Relaxed structures: TaNb

Films of TaNb with (100) faces were cut to different thicknesses. Each has the bulk's composition, and bare surfaces. Indices refer to the conventional cell of the ordered crystal (P21/m). On the cubic axes of the simpler crystal in which Nb and Ta aren't told apart, (100) is of the type {332}. The in-plane lattice was held at the bulk's, and all atoms relaxed.

The (100) surface of TaNb (P21/m), 5.6 Å film, relaxed in PBEsol (VASP):
8
Lattice="4.6186 0 0 0 5.45 0 0 0 17.8279" pbc="T T F"
Ta 1.155 3.484 6.797
Nb 3.464 5.056 7.236
Nb 1.155 0.931 7.931
Ta 3.464 2.527 8.436
Ta 1.155 3.908 9.392
Nb 3.464 0.054 9.896
Nb 1.155 1.379 10.592
Ta 3.464 2.95 11.031

The (100) surface of TaNb (P21/m), 8.4 Å film, relaxed in PBEsol (VASP):
12
Lattice="4.6186 0 0 0 5.45 0 0 0 20.6269" pbc="T T F"
Ta 1.155 3.485 6.797
Nb 3.464 5.056 7.294
Nb 1.155 0.928 7.894
Ta 3.464 2.517 8.463
Ta 1.155 3.97 9.355
Nb 3.464 0.008 9.982
Nb 1.155 1.469 10.645
Ta 3.464 2.957 11.272
Ta 1.155 4.41 12.164
Nb 3.464 0.549 12.733
Nb 1.155 1.871 13.333
Ta 3.464 3.442 13.83

The (100) surface of TaNb (P21/m), 11.2 Å film, relaxed in PBEsol (VASP):
16
Lattice="4.6186 0 0 0 5.45 0 0 0 23.4259" pbc="T T F"
Ta 1.155 3.514 6.832
Nb 3.464 5.08 7.267
Nb 1.155 0.938 7.908
Ta 3.464 2.527 8.463
Ta 1.155 3.974 9.363
Nb 3.464 0.029 10.003
Nb 1.155 1.49 10.656
Ta 3.464 2.95 11.339
Ta 1.155 4.47 12.087
Nb 3.464 0.479 12.77
Nb 1.155 1.941 13.423
Ta 3.464 3.446 14.063
Ta 1.155 4.892 14.962
Nb 3.464 1.032 15.518
Nb 1.155 2.339 16.159
Ta 3.464 3.906 16.594
